Magnetic moments of Mn7Ni8Sn (R-3m)

The starting structure is Materials Project mp-1221903.

VASP relaxed the atoms and the lattice in PBE, with PBE PAW potentials (Mn_pv, Ni_pv, Sn_d), a 520 eV cutoff, Gaussian smearing of 0.1 eV and 7×7×7 k-points along the computed cell's own vectors. The spins are collinear and spin–orbit coupling is left out, so no moment has an orbital part. An atom's moment is the part within a sphere round it, so the atoms' moments needn't add up to the cell's. In a test, such moments on V to Ni lay typically 0.2 to 0.4 μB from measured ordered moments.

Computing times, on virtual CPUs of a shared Intel Xeon server
Method | k-points | Work | Runs | Total CPU time
PBE (VASP) | 7×7×7 | 1 cell of 16 atoms, relaxed | 2 | 2.3 h
A total includes any relaxation, mostly from another method's geometry, and further runs for band edges, spin states, other properties or references, whose cells and meshes can differ.

The PBE formation energy is against the pure elements, each relaxed by the same method, and has no fitted corrections. In a test on known compounds, such values lay typically 0.05 eV per atom from measured enthalpies, and over 0.18 in one case of ten. It doesn't show whether the crystal is stable against other compounds.

The crystal is trigonal (R-3m). Its 16-atom cell in JSON:
{"lattice_angstrom": [[-4.1459, 0.0, 0.0], [2.073, -3.5905, 0.0], [2.073, 1.1968, 13.7114]], "species": ["Mn", "Mn", "Mn", "Mn", "Mn", "Mn", "Mn", "Ni", "Ni", "Ni", "Ni", "Ni", "Ni", "Ni", "Ni", "Sn"], "fractional": [[0.246, 0.623, 0.869], [0.7483, 0.8741, 0.6224], [0.754, 0.377, 0.131], [0.2517, 0.1259, 0.3776], [0.5044, 0.7522, 0.2566], [0.0, 0.5, 0.5], [0.4956, 0.2478, 0.7434], [0.8697, 0.9349, 0.8046], [0.3738, 0.1869, 0.5607], [0.384, 0.692, 0.076], [0.8766, 0.4383, 0.3148], [0.616, 0.308, 0.924], [0.1234, 0.5617, 0.6852], [0.1303, 0.0651, 0.1954], [0.6262, 0.8131, 0.4393], [0.0, 0.0, 0.0]]}

Spin moments in μB, in the same order of atoms:
PBE: 3.51 3.55 3.51 3.55 3.54 3.55 3.54 0.70 0.81 0.38 0.80 0.38 0.80 0.70 0.81 −0.06

Net spin moment of the 16-atom cell: PBE gives 30.43 μB
Formation energy: PBE gives −0.050 eV/atom
Volume: PBE gives 12.76 Å³ per atom

In PBE the state given has parallel spins, and no gap or one of under 0.1 eV. Its spins started with sizes of 4 μB on Mn and 1.5 μB on Ni. The crystal was relaxed from a start with parallel spins. No other order was tried, so the true one is left open. The relaxation kept the symmetry of the atoms and their starting spins. Any distortions of under 0.02 Å were then averaged out.